CoAlSi (Pnma)

This crystal was modelled from CoGaGe (Pnma) by replacing Ga by Al, then replacing Ge by Si.

How was it computed?
The geometry is from r2SCAN (VASP, 500 eV cutoff) under symmetry constraints. Single-point runs followed with RPA@r2SCAN (VASP). Values from PBEsol (VASP) and the machine-learned potential PET-OMat-S follow a separate relaxation.

Computing times, on virtual CPUs of a shared Intel Xeon server
Method | k-points | One run
r2SCAN (VASP) | 5×9×6 | not given
r2SCAN (GPAW) | 5×9×6 | 7.9 min on 6 CPUs
PBEsol (VASP) | 5×9×6 | not given
RPA@r2SCAN (VASP) | n/a | not given
PET-OMat-S | n/a | under 1 s on 1 CPU
PBEsol+DMFT (w2dynamics) | 10×6×4 | not given
One run is the wall time to compute the 12-atom cell from scratch, at fixed geometry with those k-points, plus any analysis of its bands, orbitals and charges, which differs between methods. The RPA's time for a cell covers about twenty starts of its program, on the primitive cell and several k-meshes, which count as one run. DMFT's k-points and times are for primitive cells, which can have fewer atoms, and one run covers its bands and all the iterations of its loop.

The properties listed below are for a state with no moment on Co. The RPA's numerical error is about 5 meV per atom in a crystal with a clear gap and 15 in one without, or at times three times that, so it doesn't resolve smaller differences. Its formation energies count from magnetic elements whose own energies can be 0.1 to 0.2 eV per atom off. The density of states is a broadened average over interpolated bands, and can be 20% or more from the value at the Fermi level itself.

What does the calculation predict?
Property | Method and value
Formation energy (eV/atom) | r2SCAN gives −0.417, PBEsol gives −0.533, RPA@r2SCAN gives −0.359, PET-OMat-S gives −0.475
Volume per atom (Å³) | r2SCAN gives 13.27, PBEsol gives 13.21, PET-OMat-S gives 13.58
Bulk modulus (GPa) | PET-OMat-S gives 132
Density of states within 0.4 eV of E_F (states/eV per atom) | r2SCAN gives 0.43, PBEsol gives 0.46

It has no band gap in r2SCAN, and the states at the Fermi level are mainly Co d. Dynamical mean-field theory (PBEsol+DMFT in w2dynamics; U = 7.3 eV and J = 0.88 eV on Co d) describes the paramagnet at 600 K. Such results depend on U and J. The paramagnet is a Fermi liquid. It has a mass enhancement of 1.2 and no large unscreened d moment.

What is known of its stability?
At 0 K, PET-OMat-S finds no imaginary vibration in a supercell of 48 atoms.

Where are the atoms?
{"space_group": "Pnma (No. 62)", "abc_angstrom": [7.577, 3.85, 5.46], "angles": [90, 90, 90], "sites": [["Co", "4c", 0.117, 0.25, 0.0173], ["Al", "4c", 0.1163, 0.75, 0.2899], ["Si", "4c", 0.3529, 0.25, 0.2769]]}